Relaxed structures: Sc5Al3N8

In Sc5Al3N8, every Sc atom was replaced by Ti, Y or In. Each began in the structure of Sc5Al3N8, and the atoms and the lattice relaxed within its symmetry.

Ti5Al3N8 (C2/m), relaxed in PBEsol (VASP):
{"group": "C2/m", "cell": {"a": 10.254, "b": 5.841, "c": 5.076, "beta": 109.16}, "sites": [["Al", "2d", 0, 0.5, 0.5], ["Al", "4g", 0, 0.2534, 0], ["N", "4i", 0.1168, 0.5, 0.2473], ["N", "4i", 0.1177, 0, 0.2341], ["N", "8j", 0.1191, 0.2574, 0.7504], ["Ti", "2c", 0, 0, 0.5], ["Ti", "4f", 0.25, 0.25, 0.5], ["Ti", "4i", 0.2485, 0, 0.0074]]}

Y5Al3N8 (C2/m), unstable to distortion according to a learned potential, relaxed in PBEsol (VASP) (doubtful: this method may have relaxed the cell to another structure than the given one):
{"group": "C2/m", "cell": {"a": 11.169, "b": 6.563, "c": 5.622, "beta": 109.23}, "sites": [["Al", "2d", 0, 0.5, 0.5], ["Al", "4g", 0, 0.2606, 0], ["N", "4i", 0.1068, 0.5, 0.2449], ["N", "4i", 0.1193, 0, 0.2324], ["N", "8j", 0.1154, 0.2623, 0.7513], ["Y", "2c", 0, 0, 0.5], ["Y", "4f", 0.25, 0.25, 0.5], ["Y", "4i", 0.2473, 0.5, 0.0017]]}

In5Al3N8 (C2/m), relaxed in r2SCAN (VASP):
{"group": "C2/m", "cell": {"a": 10.947, "b": 6.292, "c": 5.431, "beta": 109.29}, "sites": [["Al", "2d", 0, 0.5, 0.5], ["Al", "4g", 0, 0.2546, 0], ["In", "2c", 0, 0, 0.5], ["In", "4f", 0.25, 0.25, 0.5], ["In", "4i", 0.2497, 0.5, 0.0044], ["N", "4i", 0.109, 0.5, 0.2447], ["N", "4i", 0.1144, 0, 0.2232], ["N", "8j", 0.1125, 0.2645, 0.7505]]}

In5Al3N8 (C2/m), relaxed in PBEsol (VASP):
{"group": "C2/m", "cell": {"a": 10.932, "b": 6.286, "c": 5.427, "beta": 109.31}, "sites": [["Al", "2d", 0, 0.5, 0.5], ["Al", "4g", 0, 0.2538, 0], ["In", "2c", 0, 0, 0.5], ["In", "4f", 0.25, 0.25, 0.5], ["In", "4i", 0.2498, 0.5, 0.0051], ["N", "4i", 0.1091, 0.5, 0.2451], ["N", "4i", 0.1143, 0, 0.2229], ["N", "8j", 0.1124, 0.2645, 0.7506]]}

Y5Al3N8 (C2/m), held on the lattice of Sc5Al3N8, relaxed in r2SCAN (VASP):
{"group": "C2/m", "cell": {"a": 10.627, "b": 6.169, "c": 5.333, "beta": 109.47}, "sites": [["Al", "2d", 0, 0.5, 0.5], ["Al", "4g", 0, 0.2559, 0], ["N", "4i", 0.1051, 0.5, 0.2441], ["N", "4i", 0.114, 0, 0.2199], ["N", "8j", 0.1123, 0.2675, 0.7494], ["Y", "2c", 0, 0, 0.5], ["Y", "4f", 0.25, 0.25, 0.5], ["Y", "4i", 0.2486, 0.5, 0.0107]]}

Y5Al3N8 (C2/m), held on the lattice of Sc5Al3N8, relaxed in PBEsol (VASP):
{"group": "C2/m", "cell": {"a": 10.571, "b": 6.141, "c": 5.311, "beta": 109.5}, "sites": [["Al", "2d", 0, 0.5, 0.5], ["Al", "4g", 0, 0.2548, 0], ["N", "4i", 0.1051, 0.5, 0.2443], ["N", "4i", 0.1143, 0, 0.2203], ["N", "8j", 0.1128, 0.2669, 0.7494], ["Y", "2c", 0, 0, 0.5], ["Y", "4f", 0.25, 0.25, 0.5], ["Y", "4i", 0.2484, 0.5, 0.0115]]}
